Crystal record: BeZnTa6Ga2 (Amm2)

BeZnTa6Ga2 was built from BeTa3Ga (Cmmm; itself made from Be2Ta3 by substitution) by replacing 50% of the Be by Zn in an ordered pattern.

How was it computed?
PBEsol: plane-wave DFT (VASP), gave the structure
PET-OMat-S: machine-learned potential, relaxed for itself

Computing times, on virtual CPUs of a shared server
Method | k-points | One run
PBEsol (VASP) | 5×5×10 | 2 min on 2 CPUs
PET-OMat-S | n/a | under 1 s on 1 CPU
One run is the wall time to compute the 10-atom cell from scratch, at fixed geometry with those k-points, plus any analysis of its bands, orbitals and charges, which differs between methods.

The density of states is a broadened average over interpolated bands, and can be 20% or more from the value at the Fermi level itself. The k-mesh alone can make changes of about 3% in the density of states, so its trend here is hardly resolved.

Where are the atoms?
The crystal is orthorhombic (Amm2). Its primitive cell in POSCAR format:
BeZnTa6Ga2
1.0
-4.7761 -4.7707 0
4.7761 -4.7707 0
0 0 3.4175
Zn Be Ga Ta
1 1 2 6
Direct
0.6167 0.3833 0
0.3793 0.6207 0
0.8783 0.8714 0
0.1286 0.1217 0
0.0061 0.4998 0
0.5002 0.9939 0
0.3194 0.3405 0.5
0.6595 0.6806 0.5
0.1914 0.8086 0.5
0.8204 0.1796 0.5

What does the calculation predict?
Property | Method and value
Formation energy (eV/atom) | PBEsol gives −0.198, PET-OMat-S gives −0.165
Volume per atom (Å³) | PBEsol gives 15.57, PET-OMat-S gives 16.14
Bulk modulus (GPa) | PET-OMat-S gives 172
Density of states within 0.4 eV of E_F (states/eV per atom) | PBEsol gives 0.51

It has no band gap in PBEsol, and the states at the Fermi level are mainly Ta d.

What is known of its stability?
At 0 K, PET-OMat-S finds no imaginary vibration in a supercell of 20 atoms.